TaNbNi (Ima2)

The starting structure is a calculated one from the Alexandria database (agm002113515).

How was it computed?
r2SCAN: meta-GGA DFT (our DFT code), gave the structure
PBEsol: plane-wave DFT (our DFT code), relaxed for itself

Computing times, on virtual CPUs of a shared AMD EPYC server
Method | k-points | One run
r2SCAN (our DFT code) | 10×10×10 | 1.7 min on 1 CPU
PBEsol (our DFT code) | 10×10×10 | 76 s on 1 CPU
SCAN (VASP) | 10×10×10 | not given
HSE06 (our DFT code) | 8×8×8 | 70 s on 6 CPUs
PBEsol+DMFT (w2dynamics) | 8×8×8 | not given
One run is the wall time to compute the 6-atom cell from scratch, at fixed geometry with those k-points, plus any analysis of its bands, orbitals and charges, which differs between methods. DMFT's k-points and times are for primitive cells, which can have fewer atoms, and one run covers its bands and all the iterations of its loop.

The properties listed below are for a state with no moment on Ni. The plasma energy is the unscreened one, from the bands' slopes on the Fermi surface, which was sampled on a fine grid of its own, and not on the k-mesh. It is not the plasmon's energy, which is shifted by transitions between bands. Among metals that have been measured, Drude fits to optical data mostly come within 10% of such values for simple and noble metals. They are up to about 40% lower for transition metals and their compounds, and lower still for strongly correlated ones. The mean over directions is a root mean square. Spin-orbit coupling can matter with Ta: in tests on metals with 5d elements, it lowered the plasma energy by 5% typically and 17% at most. The resistivity is only the part that phonons cause in a perfect, ordered crystal, by the Boltzmann equation with harmonic phonons and no thermal expansion. In tests, half of 74 compounds measured 1.1 to 2 times r2SCAN's value, or 1.2 to 2.1 times PBEsol's, in part from their defects. A quarter measured more, carbides often several times as much, and a few about a third less than was computed. Spin-orbit coupling is left out, and can matter with Ta: in tests with Ta, W, Re, Ir and Pt, leaving it out put the resistivity 4 to 36% low. With a mean free path under about 3 nm a real metal's resistivity begins to saturate. That is left out, and may be why PBEsol puts titanium's and vanadium's about 25% high. Vanadium's is 60% high in r2SCAN, which makes its coupling too strong. The mean over directions is the inverse of the mean conductivity, and is near a polycrystal's value.

Where are the atoms?
The crystal is orthorhombic (Ima2). Its primitive cell in POSCAR format:
TaNbNi
1.0
-2.4255 3.0978 3.0981
2.4255 -3.0978 3.0981
2.4255 3.0978 -3.0981
Ni Nb Ta
2 2 2
Direct
0.6589 0.6589 0
0.6589 0.1589 0.5
0.4747 0.567 0.4077
0.1593 0.067 0.5923
0.1588 0.7495 0.9093
0.8402 0.2495 0.0907

What does the calculation predict?
Property | r2SCAN | PBEsol
Formation energy (eV/atom) | −0.208 | −0.215
Volume per atom (Å³) | 15.52 | 15.23
Resistivity from phonons at 300 K (mean over directions), in μΩ cm | 52.9 | 58.3
Drude plasma energy (mean over directions), in eV | 3.80 | 3.83

It has no band gap in r2SCAN. It has none in HSE06 either. Dynamical mean-field theory (PBEsol+DMFT in w2dynamics; U = 3 eV and J = 0.48 eV on Nb d; U = 8.5 eV and J = 0.93 eV on Ni d) describes the paramagnet at 600 K. Such results depend on U and J. The paramagnet is a Fermi liquid. It has a mass enhancement of 1.1 and no large unscreened d moment.

What is known of its stability?
At 0 K, r2SCAN finds no imaginary vibration in a supercell of 384 atoms.